Orthorhombic Sr2MgBiP from first principles

Sr2MgBiP was built from Sr2MgBi2 (Cmc21) by replacing 50% of the Bi by P in an ordered pattern.

r2SCAN: meta-GGA DFT (VASP), gave the structure
G0W0@HSE06: many-body GW (VASP), at the r2SCAN geometry
PBEsol: plane-wave DFT (VASP), relaxed for itself

Computing times, on virtual CPUs of a shared Intel Xeon server
Method | k-points | One run
r2SCAN (VASP) | 5×3×5 | not given
PBEsol (VASP) | 5×3×5 | not given
GLLB-SC (GPAW) | 5×3×5 | 4.9 min on 2 CPUs
rMGGAC (VASP) | 5×3×5 | not given
HSE06 (VASP) | 3×2×3 | not given
DD-r2SCANH (VASP) | 3×2×3 | not given
G0W0@HSE06 (VASP) | 3×2×3 | not given
One run is the wall time to compute the 10-atom cell from scratch, at fixed geometry with those k-points, plus any analysis of its bands, orbitals and charges, which differs between methods. One run of DD-r2SCANH (VASP) leaves out the run for its permittivity.

The G0W0@HSE06 gap is rough, as its basis and k-mesh aren't fully converged. Spin-orbit coupling is left out of the properties listed below, though the crystal holds Bi. The formation energy's elemental references include orthorhombic P.

The crystal is orthorhombic (Cmc21). Its primitive cell in extended XYZ format, in Å:
10
Lattice="4.5338 0 0 0 0 8.1385 2.2669 -8.4815 0" pbc="T T T"
Mg 2.267 -1.677 5.307
Mg 4.534 -6.805 1.237
Sr 2.267 -7.799 3.977
Sr 4.534 -0.683 8.047
Sr 2.267 -4.75 7.08
Sr 4.534 -3.731 3.011
P 2.267 -5.652 1.878
P 4.534 -2.829 5.947
Bi 2.267 -1.223 2.328
Bi 4.534 -7.259 6.397

At 0 K, PBEsol finds no imaginary vibration at the zone centre. Its r2SCAN energy of mixing from Sr2MgBi2 and Sr2MgP2 in the Cmc21 structure is +13 meV/atom.

Property | Method and value
Band gap (eV) | r2SCAN gives 0.86, G0W0@HSE06 gives 1.17, PBEsol gives 0.46
Formation energy (eV/atom) | r2SCAN gives −1.087, PBEsol gives −0.924
Volume per atom (Å³) | r2SCAN gives 31.30, PBEsol gives 30.32
Bulk modulus (GPa) | r2SCAN gives 39, PBEsol gives 38

In r2SCAN the gap is direct; the valence edge is mainly Bi p; the conduction edge is mainly P s, Bi s and Mg s.